Relaxed structures: FePt2Ni

Biaxial strain was applied to FePt2Ni in the (001) plane. Positive strain is tensile. The atoms and the rest of the lattice relaxed, so that the only stress is the imposed one.

FePt2Ni (P4/mmm), spin-polarized, relaxed in r2SCAN (our DFT code):
{"group": "P4/mmm", "cell": {"a": 3.855, "c": 3.641}, "sites": [["Fe", "1a", 0, 0, 0], ["Ni", "1c", 0.5, 0.5, 0], ["Pt", "2e", 0, 0.5, 0.5]]}

FePt2Ni (P4/mmm), spin-polarized, relaxed in rMS-RPBEl (VASP):
{"group": "P4/mmm", "cell": {"a": 3.829, "c": 3.644}, "sites": [["Fe", "1a", 0, 0, 0], ["Ni", "1c", 0.5, 0.5, 0], ["Pt", "2e", 0, 0.5, 0.5]]}

FePt2Ni (P4/mmm), -1.5% biaxial strain in the (001) plane, spin-polarized, relaxed in r2SCAN (our DFT code):
{"group": "P4/mmm", "cell": {"a": 3.797, "c": 3.703}, "sites": [["Fe", "1a", 0, 0, 0], ["Ni", "1c", 0.5, 0.5, 0], ["Pt", "2e", 0, 0.5, 0.5]]}

FePt2Ni (P4/mmm), -1.5% biaxial strain in the (001) plane, spin-polarized, relaxed in PBEsol (our DFT code):
{"group": "P4/mmm", "cell": {"a": 3.758, "c": 3.69}, "sites": [["Fe", "1a", 0, 0, 0], ["Ni", "1c", 0.5, 0.5, 0], ["Pt", "2e", 0, 0.5, 0.5]]}

FePt2Ni (P4/mmm), -1.5% biaxial strain in the (001) plane, spin-polarized, relaxed in rMS-RPBEl (VASP):
{"group": "P4/mmm", "cell": {"a": 3.772, "c": 3.707}, "sites": [["Fe", "1a", 0, 0, 0], ["Ni", "1c", 0.5, 0.5, 0], ["Pt", "2e", 0, 0.5, 0.5]]}

FePt2Ni (P4/mmm), -0.75% biaxial strain in the (001) plane, spin-polarized, relaxed in r2SCAN (our DFT code):
{"group": "P4/mmm", "cell": {"a": 3.826, "c": 3.672}, "sites": [["Fe", "1a", 0, 0, 0], ["Ni", "1c", 0.5, 0.5, 0], ["Pt", "2e", 0, 0.5, 0.5]]}

FePt2Ni (P4/mmm), -0.75% biaxial strain in the (001) plane, spin-polarized, relaxed in PBEsol (our DFT code):
{"group": "P4/mmm", "cell": {"a": 3.786, "c": 3.658}, "sites": [["Fe", "1a", 0, 0, 0], ["Ni", "1c", 0.5, 0.5, 0], ["Pt", "2e", 0, 0.5, 0.5]]}

FePt2Ni (P4/mmm), -0.75% biaxial strain in the (001) plane, spin-polarized, relaxed in rMS-RPBEl (VASP):
{"group": "P4/mmm", "cell": {"a": 3.8, "c": 3.675}, "sites": [["Fe", "1a", 0, 0, 0], ["Ni", "1c", 0.5, 0.5, 0], ["Pt", "2e", 0, 0.5, 0.5]]}

FePt2Ni (P4/mmm), +0.75% biaxial strain in the (001) plane, spin-polarized, relaxed in r2SCAN (our DFT code):
{"group": "P4/mmm", "cell": {"a": 3.883, "c": 3.609}, "sites": [["Fe", "1a", 0, 0, 0], ["Ni", "1c", 0.5, 0.5, 0], ["Pt", "2e", 0, 0.5, 0.5]]}

FePt2Ni (P4/mmm), +0.75% biaxial strain in the (001) plane, spin-polarized, relaxed in PBEsol (our DFT code):
{"group": "P4/mmm", "cell": {"a": 3.843, "c": 3.594}, "sites": [["Fe", "1a", 0, 0, 0], ["Ni", "1c", 0.5, 0.5, 0], ["Pt", "2e", 0, 0.5, 0.5]]}

FePt2Ni (P4/mmm), +0.75% biaxial strain in the (001) plane, spin-polarized, relaxed in rMS-RPBEl (VASP):
{"group": "P4/mmm", "cell": {"a": 3.858, "c": 3.613}, "sites": [["Fe", "1a", 0, 0, 0], ["Ni", "1c", 0.5, 0.5, 0], ["Pt", "2e", 0, 0.5, 0.5]]}

FePt2Ni (P4/mmm), +1.5% biaxial strain in the (001) plane, spin-polarized, relaxed in r2SCAN (our DFT code):
{"group": "P4/mmm", "cell": {"a": 3.912, "c": 3.577}, "sites": [["Fe", "1a", 0, 0, 0], ["Ni", "1c", 0.5, 0.5, 0], ["Pt", "2e", 0, 0.5, 0.5]]}

FePt2Ni (P4/mmm), +1.5% biaxial strain in the (001) plane, spin-polarized, relaxed in PBEsol (our DFT code):
{"group": "P4/mmm", "cell": {"a": 3.872, "c": 3.561}, "sites": [["Fe", "1a", 0, 0, 0], ["Ni", "1c", 0.5, 0.5, 0], ["Pt", "2e", 0, 0.5, 0.5]]}

FePt2Ni (P4/mmm), +1.5% biaxial strain in the (001) plane, spin-polarized, relaxed in rMS-RPBEl (VASP):
{"group": "P4/mmm", "cell": {"a": 3.886, "c": 3.582}, "sites": [["Fe", "1a", 0, 0, 0], ["Ni", "1c", 0.5, 0.5, 0], ["Pt", "2e", 0, 0.5, 0.5]]}

FePt2Ni (P4/mmm), +1.5% biaxial strain in the (001) plane, other dimensions held, spin-polarized, relaxed in r2SCAN (our DFT code):
{"group": "P4/mmm", "cell": {"a": 3.912, "c": 3.641}, "sites": [["Fe", "1a", 0, 0, 0], ["Ni", "1c", 0.5, 0.5, 0], ["Pt", "2e", 0, 0.5, 0.5]]}

FePt2Ni (P4/mmm), +1.5% biaxial strain in the (001) plane, other dimensions held, spin-polarized, relaxed in PBEsol (our DFT code):
{"group": "P4/mmm", "cell": {"a": 3.872, "c": 3.627}, "sites": [["Fe", "1a", 0, 0, 0], ["Ni", "1c", 0.5, 0.5, 0], ["Pt", "2e", 0, 0.5, 0.5]]}

FePt2Ni (P4/mmm), +1.5% biaxial strain in the (001) plane, other dimensions held, spin-polarized, relaxed in rMS-RPBEl (VASP):
{"group": "P4/mmm", "cell": {"a": 3.886, "c": 3.644}, "sites": [["Fe", "1a", 0, 0, 0], ["Ni", "1c", 0.5, 0.5, 0], ["Pt", "2e", 0, 0.5, 0.5]]}
